Relaxed structures: CrTaF6

In CrTaF6, a fraction x of the Ta atoms was replaced by Nb. Every composition used one cell of 16 atoms with 2 of these sites, and the atoms and the lattice relaxed.

CrTaF6 (P4/mmm), spin-polarized, relaxed in r2SCAN (VASP):
{"group": "P4/mmm", "cell": {"a": 4.013, "c": 7.998}, "sites": [["Cr", "1a", 0, 0, 0], ["F", "2e", 0, 0.5, 0.5], ["F", "2f", 0, 0.5, 0], ["F", "2g", 0, 0, 0.252], ["Ta", "1b", 0, 0, 0.5]]}

CrTaF6 (P4/mmm), spin-polarized, relaxed in PBEsol (VASP):
{"group": "P4/mmm", "cell": {"a": 3.994, "c": 7.981}, "sites": [["Cr", "1a", 0, 0, 0], ["F", "2e", 0, 0.5, 0.5], ["F", "2f", 0, 0.5, 0], ["F", "2g", 0, 0, 0.2529], ["Ta", "1b", 0, 0, 0.5]]}

Cr2TaNbF12 (I4/mmm), spin-polarized, unstable to distortion according to a learned potential, relaxed in PBEsol (VASP):
{"group": "I4/mmm", "cell": {"a": 5.649, "c": 15.872}, "sites": [["Cr", "4e", 0, 0, 0.2492], ["F", "4e", 0, 0, 0.1262], ["F", "4e", 0, 0, 0.3763], ["F", "8f", 0.25, 0.25, 0.25], ["F", "8h", 0.2451, 0.2451, 0.5], ["Nb", "2a", 0, 0, 0], ["Ta", "2b", 0, 0, 0.5]]}

CrNbF6 (P4/mmm), spin-polarized, relaxed in r2SCAN (VASP):
{"group": "P4/mmm", "cell": {"a": 4.006, "c": 7.929}, "sites": [["Cr", "1a", 0, 0, 0], ["F", "2e", 0, 0.5, 0.5], ["F", "2f", 0, 0.5, 0], ["F", "2g", 0, 0, 0.2457], ["Nb", "1b", 0, 0, 0.5]]}

CrNbF6 (P4/mmm), spin-polarized, relaxed in PBEsol (VASP):
{"group": "P4/mmm", "cell": {"a": 3.991, "c": 7.896}, "sites": [["Cr", "1a", 0, 0, 0], ["F", "2e", 0, 0.5, 0.5], ["F", "2f", 0, 0.5, 0], ["F", "2g", 0, 0, 0.2479], ["Nb", "1b", 0, 0, 0.5]]}
